Crystal record: Ni2AgGe (Fm-3m)

This crystal was built from Ni2ZnGe (Fm-3m) by replacing Zn by Ag.

How was it computed?
We optimised the atoms and lattice with plane-wave PBEsol in VASP, keeping the symmetry. For comparison we relaxed it with the machine-learned potential MACE-MPA-0 and RPBE (Quantum ESPRESSO).

Computing times, on virtual CPUs of a shared server
Method | k-points | One run
PBEsol (VASP) | 11×11×11 | not given
RPBE (Quantum ESPRESSO) | 11×11×11 | 2.2 min on 1 CPU
r2SCAN (VASP) | 11×11×11 | not given
MACE-MPA-0 | n/a | under 1 s on 1 CPU
One run is the wall time to compute the 4-atom cell from scratch, at fixed geometry with those k-points, plus any analysis of its bands, orbitals and charges, which differs between methods.

A machine-learned potential finds that this structure, once disturbed, distorts and gains at least 88 meV per atom. The density of states is a broadened average over interpolated bands, and can be 20% or more from the value at the Fermi level itself. The properties listed below are for a state with no moment on Ni. The Fermi velocity is from interpolated bands, which at times puts it 10 to 20% too low.

Where are the atoms?
{"space_group": "Fm-3m (No. 225)", "abc_angstrom": [5.881, 5.881, 5.881], "angles": [90, 90, 90], "sites": [["Ni", "8c", 0.25, 0.25, 0.25], ["Ag", "4a", 0, 0, 0], ["Ge", "4b", 0, 0, 0.5]]}

What is known of its stability?
At 0 K, PBEsol finds no imaginary vibration at the zone centre, though MACE-MPA-0 finds almost no stiffness against one strain.

What does the calculation predict?
Formation energy (eV/atom): PBEsol gives −0.056, MACE-MPA-0 gives 0.004, RPBE gives 0.029
Volume per atom (Å³): PBEsol gives 12.71, MACE-MPA-0 gives 13.36, RPBE gives 13.76
Bulk modulus (GPa): PBEsol gives 175
Density of states at E_F (states/eV per atom): PBEsol gives 0.58, RPBE gives 0.66
Shear modulus (GPa): PBEsol gives 10
Debye temperature from elasticity (K): PBEsol gives 149
Highest phonon at Γ (cm⁻¹): PBEsol gives 226, MACE-MPA-0 gives 191
Mean Fermi velocity (10⁵ m/s): PBEsol gives 5.7, RPBE gives 5.0

It has no band gap in PBEsol, and the states at the Fermi level are mainly Ni d.